Relaxed structures: CoSi2

One point defect at a time was put into CoSi2: Si vacancy; Si-on-Co antisite. The perfect cell has 24 atoms. Its lattice was held, and the atoms relaxed.

A neutral Si vacancy in CoSi2 (Fm-3m), 24-atom cell, relaxed in PBE (GPAW):
{"group": "F-43m", "cell": {"a": 10.743}, "sites": [["Co", "16e", 0.1248, 0.1248, 0.1248], ["Co", "16e", 0.1257, 0.1257, 0.6257], ["Si", "4a", 0, 0, 0], ["Si", "4b", 0, 0, 0.5], ["Si", "4c", 0.25, 0.25, 0.25], ["Si", "24f", 0, 0, 0.2493], ["Si", "24g", 0.0012, 0.25, 0.25]]}

A neutral Si-on-Co antisite in CoSi2 (Fm-3m), 24-atom cell, relaxed in PBE (GPAW):
{"group": "Fm-3m", "cell": {"a": 10.743}, "sites": [["Co", "4b", 0, 0, 0.5], ["Co", "24d", 0, 0.25, 0.25], ["Si", "4a", 0, 0, 0], ["Si", "32f", 0.1232, 0.1232, 0.3768], ["Si", "32f", 0.1327, 0.1327, 0.1327]]}
